Computed properties of RbKCd2P2 (P-3m1)

The starting structure is a calculated one from the Alexandria database (agm004743838).

How was it computed?
VASP relaxed the cell in r2SCAN, with PBE PAW potentials (P, K_sv, Rb_sv, Cd), a 450 eV cutoff, Gaussian smearing of 0.02 eV. That geometry also served for the hybrid HSE06 (VASP).

Computing times, on virtual CPUs of a shared Intel Xeon server
Method | k-points | One run
r2SCAN (VASP) | 7×7×3 | not given
r2SCAN (GPAW) | 7×7×3 | 1.9 min on 2 CPUs
rSCAN (VASP) | 7×7×3 | not given
HSE06 (VASP) | 4×4×2 | not given
HSE12 (VASP) | 4×4×2 | not given
One run is the wall time to compute the 6-atom cell from scratch, at fixed geometry with those k-points, plus any analysis of its bands, orbitals and charges, which differs between methods.

The formation energy's elemental references include orthorhombic P. For the thermal conductivity, force constants were fitted to randomly displaced supercells, with k-meshes of their own, for the phonons' Boltzmann equation with three-phonon, four-phonon and isotope scattering. The crystal is perfect, ordered and at its 0 K volume, and conduction and scattering by electrons are left out. With r2SCAN or PBEsol, half of about 90 measured crystals came within a fifth and nine in ten within a factor of 2, not counting the softest and most anharmonic, for which no value is given. Heat that tunnels between modes is added, by Wigner's formula. Where no program gave Born charges under r2SCAN, PBEsol's were used, which in eleven tests changed a value by up to 4%. A random alloy can conduct several times less than an ordered one, and tens of times less if its masses differ widely.

Where are the atoms?
The crystal is trigonal, P-3m1 (No. 164), with a = 4.409 Å, c = 10.304 Å. Its sites are P 2d (2/3, 1/3, 0.2589); K 1b (0, 0, 1/2); Rb 1a (0, 0, 0); Cd 2d (1/3, 2/3, 0.2604).

What does the calculation predict?
Property | r2SCAN | HSE06
Band gap (eV) | 0.68 | 1.02
Formation energy (eV/atom) | −0.462 | n/a
Volume per atom (Å³) | 28.92 | n/a
Mean lattice thermal conductivity at 300 K (W/(m K)) | 2.35 | n/a

In r2SCAN the gap is direct; the valence edge is mainly P p; the conduction edge is mainly P s and Cd s. BEEF-vdW typically makes a semiconductor's gap 0.9 eV too narrow. BEEF-vdW in the program VASP disagrees on the band gap, giving 0.19 eV. PBEsol+D3(BJ) in the program GPAW disagrees on the band gap, giving 0.22 eV.

What is known of its stability?
At 0 K, r2SCAN finds no imaginary vibration at the zone centre.